Relaxed structures: YMnCo4

In YMnCo4, one Mn atom in 4 was replaced by Fe, Cd or Re. All runs used one cell of 24 atoms, in which the atoms and the lattice relaxed.

YMnCo4 (F-43m), spin-polarized, relaxed in r2SCAN:
{"group": "F-43m", "cell": {"a": 6.94}, "sites": [["Co", "16e", 0.1242, 0.1242, 0.3758], ["Mn", "4d", 0.25, 0.25, 0.75], ["Y", "4a", 0, 0, 0]]}

YMnCo4 (F-43m), spin-polarized, relaxed in HSE06:
{"group": "F-43m", "cell": {"a": 7.06}, "sites": [["Co", "16e", 0.1257, 0.1257, 0.3743], ["Mn", "4d", 0.25, 0.25, 0.75], ["Y", "4a", 0, 0, 0]]}

Fe substituting for Mn in YMnCo4 (F-43m), 1 in 4, spin-polarized, relaxed in r2SCAN:
{"group": "P-43m", "cell": {"a": 6.924}, "sites": [["Co", "4e", 0.3743, 0.3743, 0.6257], ["Co", "12i", 0.1248, 0.1248, 0.6282], ["Fe", "1a", 0, 0, 0], ["Mn", "3c", 0, 0.5, 0.5], ["Y", "4e", 0.2507, 0.2507, 0.2507]]}

Fe substituting for Mn in YMnCo4 (F-43m), 1 in 4, spin-polarized, relaxed in PBEsol:
{"group": "P-43m", "cell": {"a": 6.825}, "sites": [["Co", "4e", 0.3738, 0.3738, 0.6262], ["Co", "12i", 0.1255, 0.1255, 0.6269], ["Fe", "1a", 0, 0, 0], ["Mn", "3c", 0, 0.5, 0.5], ["Y", "4e", 0.2496, 0.2496, 0.2496]]}

Fe substituting for Mn in YMnCo4 (F-43m), 1 in 4, spin-polarized, relaxed in HSE06:
{"group": "P-43m", "cell": {"a": 7.072}, "sites": [["Co", "4e", 0.3709, 0.3709, 0.6291], ["Co", "12i", 0.1219, 0.1219, 0.6262], ["Fe", "1a", 0, 0, 0], ["Mn", "3c", 0, 0.5, 0.5], ["Y", "4e", 0.2453, 0.2453, 0.2453]]}

Cd substituting for Mn in YMnCo4 (F-43m), 1 in 4, spin-polarized, relaxed in r2SCAN:
{"group": "P-43m", "cell": {"a": 6.97}, "sites": [["Cd", "1a", 0, 0, 0], ["Co", "4e", 0.3741, 0.3741, 0.6259], ["Co", "12i", 0.1268, 0.1268, 0.6222], ["Mn", "3c", 0, 0.5, 0.5], ["Y", "4e", 0.25, 0.25, 0.25]]}

Cd substituting for Mn in YMnCo4 (F-43m), 1 in 4, spin-polarized, relaxed in PBEsol:
{"group": "P-43m", "cell": {"a": 6.864}, "sites": [["Cd", "1a", 0, 0, 0], ["Co", "4e", 0.3746, 0.3746, 0.6254], ["Co", "12i", 0.1278, 0.1278, 0.6225], ["Mn", "3c", 0, 0.5, 0.5], ["Y", "4e", 0.2512, 0.2512, 0.2512]]}

Cd substituting for Mn in YMnCo4 (F-43m), 1 in 4, spin-polarized, relaxed in HSE06:
{"group": "P-43m", "cell": {"a": 7.118}, "sites": [["Cd", "1a", 0, 0, 0], ["Co", "4e", 0.3711, 0.3711, 0.6289], ["Co", "12i", 0.1235, 0.1235, 0.6235], ["Mn", "3c", 0, 0.5, 0.5], ["Y", "4e", 0.2456, 0.2456, 0.2456]]}

Re substituting for Mn in YMnCo4 (F-43m), 1 in 4, spin-polarized, relaxed in r2SCAN:
{"group": "P-43m", "cell": {"a": 6.939}, "sites": [["Co", "4e", 0.3746, 0.3746, 0.6254], ["Co", "12i", 0.1244, 0.1244, 0.6298], ["Mn", "3c", 0, 0.5, 0.5], ["Re", "1a", 0, 0, 0], ["Y", "4e", 0.2527, 0.2527, 0.2527]]}

Re substituting for Mn in YMnCo4 (F-43m), 1 in 4, spin-polarized, relaxed in PBEsol:
{"group": "P-43m", "cell": {"a": 6.824}, "sites": [["Co", "4e", 0.3734, 0.3734, 0.6266], ["Co", "12i", 0.1242, 0.1242, 0.6295], ["Mn", "3c", 0, 0.5, 0.5], ["Re", "1a", 0, 0, 0], ["Y", "4e", 0.2528, 0.2528, 0.2528]]}

Re substituting for Mn in YMnCo4 (F-43m), 1 in 4, spin-polarized, relaxed in HSE06:
{"group": "P-43m", "cell": {"a": 7.066}, "sites": [["Co", "4e", 0.3765, 0.3765, 0.6235], ["Co", "12i", 0.1247, 0.1247, 0.6284], ["Mn", "3c", 0, 0.5, 0.5], ["Re", "1a", 0, 0, 0], ["Y", "4e", 0.2525, 0.2525, 0.2525]]}
